Relaxed structures: Sc3Pd7

Films of Sc3Pd7 with (100) faces were cut to different thicknesses. Each has the bulk's composition, and bare surfaces. Indices refer to the conventional cell of the ordered crystal (C2/m). On the cubic axes of the simpler crystal in which Sc and Pd aren't told apart, (100) is of the type {110}. The in-plane lattice was held at the bulk's, and all atoms relaxed.

Sc3Pd7 (C2/m), relaxed in r2SCAN:
{"group": "C2/m", "cell": {"a": 14.618, "b": 4.04, "c": 5.61, "beta": 104.14}, "sites": [["Pd", "2c", 0, 0, 0.5], ["Pd", "4i", 0.0967, 0.5, 0.8157], ["Pd", "4i", 0.1046, 0.5, 0.3209], ["Pd", "4i", 0.2029, 0, 0.1259], ["Sc", "2a", 0, 0, 0], ["Sc", "4i", 0.1886, 0, 0.6304]]}

Sc3Pd7 (C2/m), relaxed in PBEsol:
{"group": "C2/m", "cell": {"a": 14.497, "b": 4.003, "c": 5.567, "beta": 103.83}, "sites": [["Pd", "2c", 0, 0, 0.5], ["Pd", "4i", 0.0971, 0.5, 0.8138], ["Pd", "4i", 0.104, 0.5, 0.3186], ["Pd", "4i", 0.2029, 0, 0.1228], ["Sc", "2a", 0, 0, 0], ["Sc", "4i", 0.1888, 0, 0.6276]]}

The (100) surface of Sc3Pd7 (C2/m), 7.0 Å film, relaxed in r2SCAN:
10
Lattice="4.0402 0 0 0 5.6096 0 0 0 18.7117" pbc="T T F"
Pd 2.02 1.745 6.685
Sc 2.02 4.55 6.744
Pd 0 0.329 7.881
Pd 0 3.162 7.881
Sc 2.02 1.745 9.356
Pd 2.02 4.55 9.356
Pd 0 0.329 10.83
Pd 0 3.162 10.83
Pd 2.02 1.745 12.027
Sc 2.02 4.55 11.967

The (100) surface of Sc3Pd7 (C2/m), 7.0 Å film, relaxed in PBEsol:
10
Lattice="4.0033 0 0 0 5.5666 0 0 0 18.7117" pbc="T T F"
Pd 2.002 1.732 6.701
Sc 2.002 4.515 6.75
Pd 0 0.326 7.898
Pd 0 3.137 7.898
Sc 2.002 1.732 9.356
Pd 2.002 4.515 9.356
Pd 0 0.326 10.814
Pd 0 3.137 10.814
Pd 2.002 1.732 12.011
Sc 2.002 4.515 11.961

The (100) surface of Sc3Pd7 (C2/m), 14.1 Å film, relaxed in r2SCAN:
20
Lattice="4.0402 0 0 0 5.6096 0 0 0 25.7505" pbc="T T F"
Pd 2.02 1.72 6.674
Sc 2.02 4.528 6.723
Pd 0 0.308 7.876
Pd 0 3.148 7.857
Sc 2.02 1.715 9.323
Pd 2.02 4.537 9.331
Pd 0 3.1 10.716
Pd 0 0.294 10.813
Sc 2.02 4.464 12.01
Pd 2.02 1.734 12.204
Pd 0 3.502 13.546
Sc 0 0.772 13.741
Pd 2.02 4.942 14.937
Pd 2.02 2.136 15.035
Pd 0 0.698 16.42
Sc 0 3.52 16.428
Pd 2.02 2.088 17.893
Pd 2.02 4.928 17.875
Sc 0 0.707 19.028
Pd 0 3.516 19.077

The (100) surface of Sc3Pd7 (C2/m), 14.1 Å film, relaxed in PBEsol:
20
Lattice="4.0033 0 0 0 5.5666 0 0 0 25.7505" pbc="T T F"
Pd 2.002 1.732 6.716
Sc 2.002 4.518 6.75
Pd 0 0.33 7.915
Pd 0 3.147 7.9
Sc 2.002 1.727 9.351
Pd 2.002 4.525 9.351
Pd 0 3.104 10.735
Pd 0 0.317 10.82
Sc 2.002 4.453 12.016
Pd 2.002 1.745 12.21
Pd 0 3.451 13.54
Sc 0 0.742 13.735
Pd 2.002 4.879 14.93
Pd 2.002 2.092 15.016
Pd 0 0.67 16.4
Sc 0 3.469 16.4
Pd 2.002 4.866 17.835
Pd 2.002 2.049 17.851
Sc 0 0.678 19
Pd 0 3.464 19.034

The (100) surface of Sc3Pd7 (C2/m), 21.1 Å film, relaxed in r2SCAN:
30
Lattice="4.0402 0 0 0 5.6096 0 0 0 32.7893" pbc="T T F"
Pd 2.02 1.726 6.651
Sc 2.02 4.537 6.694
Pd 0 3.155 7.826
Pd 0 0.315 7.85
Sc 2.02 1.719 9.306
Pd 2.02 4.541 9.301
Pd 0 3.101 10.686
Pd 0 0.297 10.789
Sc 2.02 4.461 11.979
Pd 2.02 1.734 12.186
Pd 0 3.482 13.523
Sc 0 0.752 13.717
Pd 2.02 4.925 14.913
Pd 2.02 2.118 15.022
Pd 0 0.686 16.395
Sc 0 3.49 16.395
Pd 2.02 4.863 17.767
Pd 2.02 2.056 17.876
Sc 0 0.62 19.073
Pd 0 3.499 19.267
Pd 2.02 5.247 20.603
Sc 2.02 2.52 20.811
Pd 0 1.074 22.001
Pd 0 3.88 22.104
Pd 2.02 2.44 23.488
Sc 2.02 5.262 23.483
Pd 0 1.057 24.939
Pd 0 3.826 24.963
Sc 2.02 2.444 26.095
Pd 2.02 5.255 26.138

The (100) surface of Sc3Pd7 (C2/m), 21.1 Å film, relaxed in PBEsol:
30
Lattice="4.0033 0 0 0 5.5666 0 0 0 32.7893" pbc="T T F"
Pd 2.002 1.738 6.719
Sc 2.002 4.526 6.749
Pd 0 0.337 7.916
Pd 0 3.154 7.897
Pd 2.002 4.532 9.348
Sc 2.002 1.734 9.358
Pd 0 3.111 10.733
Pd 0 0.326 10.821
Sc 2.002 4.459 12.011
Pd 2.002 1.752 12.217
Pd 0 3.449 13.545
Sc 0 0.738 13.733
Pd 2.002 4.882 14.933
Pd 2.002 2.095 15.027
Pd 0 0.68 16.395
Sc 0 3.464 16.395
Pd 2.002 4.833 17.763
Pd 2.002 2.046 17.857
Sc 0 0.622 19.056
Pd 0 3.479 19.245
Pd 2.002 5.175 20.573
Sc 2.002 2.469 20.779
Pd 0 1.035 21.969
Pd 0 3.817 22.056
Pd 2.002 2.396 23.441
Sc 2.002 5.194 23.431
Pd 0 1.024 24.873
Pd 0 3.773 24.892
Sc 2.002 2.401 26.041
Pd 2.002 5.189 26.071
